Relaxed structures: Ba2Mn2Sb2O

Biaxial strain was applied to Ba2Mn2Sb2O in the (0001) plane. Positive strain is tensile. The atoms and the rest of the lattice relaxed, so that the only stress is the imposed one.

Ba2Mn2Sb2O (P63/mmc), spin-polarized, relaxed in PBEsol (VASP):
{"group": "P6_3/mmc", "cell": {"a": 4.645, "c": 19.648}, "sites": [["Ba", "2a", 0, 0, 0], ["Ba", "2b", 0, 0, 0.25], ["Mn", "4f", "1/3", "2/3", 0.6493], ["O", "2d", "1/3", "2/3", 0.75], ["Sb", "4f", "1/3", "2/3", 0.1142]]}

Ba2Mn2Sb2O (P63/mmc), -1% biaxial strain in the (0001) plane, spin-polarized, relaxed in PBEsol (VASP):
{"group": "P6_3/mmc", "cell": {"a": 4.599, "c": 19.815}, "sites": [["Ba", "2a", 0, 0, 0], ["Ba", "2b", 0, 0, 0.25], ["Mn", "4f", "1/3", "2/3", 0.6497], ["O", "2d", "1/3", "2/3", 0.75], ["Sb", "4f", "1/3", "2/3", 0.114]]}

Ba2Mn2Sb2O (P63/mmc), +1% biaxial strain in the (0001) plane, spin-polarized, relaxed in PBEsol (VASP):
{"group": "P6_3/mmc", "cell": {"a": 4.692, "c": 19.485}, "sites": [["Ba", "2a", 0, 0, 0], ["Ba", "2b", 0, 0, 0.25], ["Mn", "4f", "1/3", "2/3", 0.6488], ["O", "2d", "1/3", "2/3", 0.75], ["Sb", "4f", "1/3", "2/3", 0.1143]]}

Ba2Mn2Sb2O (P63/mmc), +2% biaxial strain in the (0001) plane, spin-polarized, relaxed in PBEsol (VASP):
{"group": "P6_3/mmc", "cell": {"a": 4.738, "c": 19.328}, "sites": [["Ba", "2a", 0, 0, 0], ["Ba", "2b", 0, 0, 0.25], ["Mn", "4f", "1/3", "2/3", 0.6484], ["O", "2d", "1/3", "2/3", 0.75], ["Sb", "4f", "1/3", "2/3", 0.1145]]}

Ba2Mn2Sb2O (P63/mmc), +2% biaxial strain in the (0001) plane, other dimensions held, spin-polarized, relaxed in PBEsol (VASP):
{"group": "P6_3/mmc", "cell": {"a": 4.738, "c": 19.648}, "sites": [["Ba", "2a", 0, 0, 0], ["Ba", "2b", 0, 0, 0.25], ["Mn", "4f", "1/3", "2/3", 0.6496], ["O", "2d", "1/3", "2/3", 0.75], ["Sb", "4f", "1/3", "2/3", 0.1147]]}
